Relaxed structures: Ga4Al2P3Sb3

One point defect at a time was put into Ga4Al2P3Sb3: P vacancy (site 1 of 3); Sb vacancy (next to 1 Al and 3 Ga). The perfect cell has 24 atoms. Its lattice was held, and the atoms relaxed.

Ga4Al2P3Sb3 (Pm), relaxed in r2SCAN+D3(BJ)-ATM:
{"group": "Pm", "cell": {"a": 7.086, "b": 4.092, "c": 10.036, "beta": 90.07}, "sites": [["Al", "1a", 0.668, 0, 0.3623], ["Al", "1b", 0.5243, 0.5, 0.9932], ["Ga", "1a", 0.3313, 0, 0.6488], ["Ga", "1a", 0.9806, 0, 0.9865], ["Ga", "1b", 0.163, 0.5, 0.3451], ["Ga", "1b", 0.8347, 0.5, 0.6675], ["P", "1a", 0.6701, 0, 0.5958], ["P", "1b", 0.1631, 0.5, 0.5808], ["P", "1b", 0.8358, 0.5, 0.9068], ["Sb", "1a", 0.3319, 0, 0.9078], ["Sb", "1a", 0.9932, 0, 0.2481], ["Sb", "1b", 0.5039, 0.5, 0.2573]]}

A neutral P vacancy (site 1 of 3) in Ga4Al2P3Sb3 (Pm), 24-atom cell, relaxed in r2SCAN:
23
Lattice="0 8.2129 0 -7.1167 4.1064 -0.0041 0.0058 -4.1064 10.0772" pbc="T T T"
Sb -0.032 -0.019 2.473
Sb -3.438 2.053 2.535
Sb -0.032 4.125 2.473
Sb -3.552 6.16 2.573
Ga -5.876 2.053 3.447
Ga -5.974 6.16 3.509
Al -2.332 -0.02 3.671
Al -2.332 4.127 3.671
P -5.86 2.053 5.863
P -5.958 6.16 5.877
P -2.343 -0.001 6.036
P -2.343 4.108 6.036
Ga -1.117 6.16 6.325
Ga -4.766 4.157 6.673
Ga -4.766 8.162 6.673
Ga -1.14 2.053 6.804
P -1.26 2.053 9.182
Sb -4.807 -0.128 9.276
Sb -4.807 4.234 9.276
Al -2.835 -2.053 9.937
Ga -0.424 -0.113 9.868
Al -3.506 2.053 9.938
Ga -0.424 4.22 9.868

A neutral P vacancy (site 1 of 3) in Ga4Al2P3Sb3 (Pm), 24-atom cell, relaxed in PBEsol:
23
Lattice="0 8.179 0 -7.1002 4.0895 0.0045 -0.0064 -4.0895 10.052" pbc="T T T"
Sb -0.041 -0.019 2.454
Sb -3.422 2.045 2.491
Sb -0.041 4.109 2.454
Sb -3.548 6.134 2.561
Ga -5.858 2.045 3.449
Ga -5.972 6.134 3.518
Al -2.337 -0.017 3.686
Al -2.337 4.107 3.686
P -5.842 2.045 5.859
P -5.956 6.134 5.877
P -2.354 0.005 6.049
P -2.354 4.085 6.049
Ga -1.12 6.134 6.315
Ga -4.766 4.137 6.667
Ga -4.766 8.132 6.667
Ga -1.153 2.045 6.785
P -1.276 2.045 9.163
Sb -4.816 -0.164 9.276
Sb -4.816 4.254 9.276
Ga -0.452 -0.123 9.828
Ga -0.452 4.212 9.828
Al -2.726 -2.045 9.879
Al -3.528 2.045 9.9

A neutral P vacancy (site 1 of 3) in Ga4Al2P3Sb3 (Pm), 24-atom cell, relaxed in r2SCAN+D3(BJ)-ATM:
23
Lattice="0 8.1831 0 -7.0862 4.0916 0.0041 -0.0058 -4.0916 10.0361" pbc="T T T"
Sb -0.039 -0.019 2.456
Sb -3.419 2.046 2.518
Sb -0.039 4.111 2.456
Sb -3.543 6.137 2.566
Ga -5.849 2.046 3.432
Ga -5.956 6.137 3.5
Al -2.326 -0.021 3.665
Al -2.326 4.113 3.665
P -5.838 2.046 5.843
P -5.941 6.137 5.86
P -2.34 -0.002 6.024
P -2.34 4.093 6.024
Ga -1.115 6.137 6.316
Ga -4.753 4.141 6.652
Ga -4.753 8.134 6.652
Ga -1.143 2.046 6.779
P -1.269 2.046 9.148
Sb -4.802 -0.135 9.248
Sb -4.802 4.227 9.248
Ga -0.444 -0.119 9.82
Ga -0.444 4.211 9.82
Al -2.798 -2.046 9.89
Al -3.509 2.046 9.901

A neutral Sb vacancy (next to 1 Al and 3 Ga) in Ga4Al2P3Sb3 (Pm), 24-atom cell, spin-polarized, relaxed in r2SCAN:
23
Lattice="0 8.2129 0 -7.1167 4.1064 -0.0041 0.0058 -4.1064 10.0772" pbc="T T T"
Al -3.41 2.019 0.033
Al -3.41 6.193 0.033
Sb -7.092 8.213 2.57
Sb -3.55 2.007 2.684
Sb -3.55 6.206 2.684
Ga -6.17 2.358 3.44
Ga -6.17 5.854 3.44
Al -1.991 0 3.586
Al -2.342 4.106 3.614
P -5.965 2.074 5.846
P -5.965 6.139 5.846
P -2.295 0 5.964
P -2.342 4.106 5.991
Ga -4.753 8.213 6.439
Ga -4.752 4.106 6.557
Ga -1.164 -2.058 6.724
Ga -1.164 2.058 6.724
P -1.199 -2.036 9.175
Sb -4.684 0 9.151
P -1.199 2.036 9.175
Sb -4.759 4.106 9.163
Ga -0.115 4.106 9.59
Ga -0.115 0 10.031

A neutral Sb vacancy (next to 1 Al and 3 Ga) in Ga4Al2P3Sb3 (Pm), 24-atom cell, spin-polarized, relaxed in PBEsol:
23
Lattice="0 8.179 0 -7.1002 4.0895 0.0045 -0.0064 -4.0895 10.052" pbc="T T T"
Al -3.4 2.013 0.044
Al -3.4 6.166 0.044
Sb -7.096 8.179 2.564
Sb -3.556 1.977 2.696
Sb -3.556 6.202 2.696
Ga -6.167 2.347 3.446
Ga -6.167 5.832 3.446
Al -1.927 0 3.578
Al -2.357 4.09 3.614
P -5.965 2.07 5.842
P -5.965 6.109 5.842
P -2.293 0 5.953
P -2.346 4.09 5.99
Ga -4.745 8.179 6.386
Ga -4.747 4.09 6.539
Ga -1.174 -2.052 6.711
Ga -1.174 2.052 6.711
Sb -4.673 0 9.104
Sb -4.762 4.09 9.144
P -1.207 -2.028 9.155
P -1.207 2.028 9.155
Ga -0.113 4.09 9.583
Ga -0.134 0 9.993

A neutral Sb vacancy (next to 1 Al and 3 Ga) in Ga4Al2P3Sb3 (Pm), 24-atom cell, spin-polarized, relaxed in r2SCAN+D3(BJ)-ATM:
23
Lattice="0 8.1831 0 -7.0862 4.0916 0.0041 -0.0058 -4.0916 10.0361" pbc="T T T"
Al -3.394 2.014 0.039
Al -3.394 6.169 0.039
Sb -7.071 8.183 2.567
Sb -3.544 1.993 2.682
Sb -3.544 6.19 2.682
Ga -6.162 2.356 3.426
Ga -6.162 5.827 3.426
Al -1.954 0 3.566
Al -2.343 4.092 3.605
P -5.948 2.068 5.826
P -5.948 6.115 5.826
P -2.287 0 5.939
P -2.338 4.092 5.976
Ga -4.737 8.183 6.403
Ga -4.739 4.092 6.534
Ga -1.166 -2.051 6.703
Ga -1.166 2.051 6.703
P -1.202 -2.03 9.144
Sb -4.671 0 9.108
P -1.202 2.03 9.144
Sb -4.75 4.092 9.131
Ga -0.12 4.092 9.57
Ga -0.127 0 9.989
